Computed properties of CsAuMnTe2 (Cmme)

CsAuMnTe2 was modelled from CsAuZnTe2 (Cmme) by replacing Zn by Hg, then replacing Hg by Mn.

Method
Our DFT code relaxed the cell in HSE06, with our DFT code's soft PAW datasets, plane waves to 420 eV, Gaussian smearing of 0.02 eV, and energies, forces and stresses corrected to twice the k-points along each axis by r2SCAN's change. A copy was also relaxed with r2SCAN (our DFT code).

Computing times, on virtual CPUs of a shared AMD EPYC server
Method | k-points | One run
HSE06 (our DFT code) | 3×3×3 | 90 s on 4 CPUs
r2SCAN (our DFT code) | 4×4×4 | 89 s on 2 CPUs
r2SCAN+rVV10 (our DFT code) | 4×4×4 | 49 s on 2 CPUs
LMBJ (VASP) | 4×4×4 | not given
r2SCANh (VASP) | 2×2×2 | not given
PBEsol+DMFT (w2dynamics) | 6×6×6 | not given
One run is the wall time to compute the 10-atom cell from scratch, at fixed geometry with those k-points, plus any analysis of its bands, orbitals and charges, which differs between methods. Semilocal runs correct the energies, forces and stresses of HSE06 (our DFT code) for a coarse k-mesh, and a single run's time leaves them out. DMFT's k-points and times are for primitive cells, which can have fewer atoms, and one run covers its bands and all the iterations of its loop.

Spin-orbit coupling is left out of the properties listed below, though the crystal holds Te. The formation energy's elemental references include antiferromagnetic fcc Mn. The HSE06 k-mesh is coarse, which can put its gap about 0.05 eV off. Bulk CsAuMnTe2 was computed with parallel spins. At its relaxed geometry under PBEsol, the lower of two antiparallel starts ends about 275 meV per magnetic atom lower, so the moment, gap and stability given are not the ground state's.

Properties
Property | Method and value
Band gap (eV) | HSE06 gives 2.20, r2SCAN gives 1.36
Formation energy (eV/atom) | HSE06 gives −0.782, r2SCAN gives −0.747
Spin moment per atom (μB) | HSE06 gives 1.00, r2SCAN gives 1.00
Volume per atom (Å³) | HSE06 gives 36.54, r2SCAN gives 35.61

PBEsol in our DFT code disagrees on the formation energy, giving −0.363 eV/atom. LDA in the program VASP disagrees on the band gap, giving 0.38 eV. Dynamical mean-field theory (PBEsol+DMFT in w2dynamics; U = 6 eV and J = 0.76 eV on Mn d; a static U of 2 eV on Te p) describes the paramagnet at 600 K. Such results depend on U and J, and a gap is typically 0.6 eV off. The paramagnet is an insulator, whose states are 11% Mn d just below the gap and 6% just above. It has a gap of about 2.2 eV and unscreened d moments of up to 4.8 μB.

Stability
At 0 K, HSE06 finds no imaginary vibration at the zone centre, though PBEsol in our DFT code finds it unstable in this magnetic order.

Structure
data_CsAuMnTe2
_symmetry_space_group_name_H-M 'Cmme'
_symmetry_Int_Tables_number 67
_cell_length_a 6.923
_cell_length_b 15.314
_cell_length_c 6.893
_cell_angle_alpha 90
_cell_angle_beta 90
_cell_angle_gamma 90
loop_
_atom_site_label
_atom_site_fract_x
_atom_site_fract_y
_atom_site_fract_z
Mn1 0.25 0 0
Te1 0 0.6084 0.2105
Cs1 0 0.25 0.2744
Au1 0 0 0.5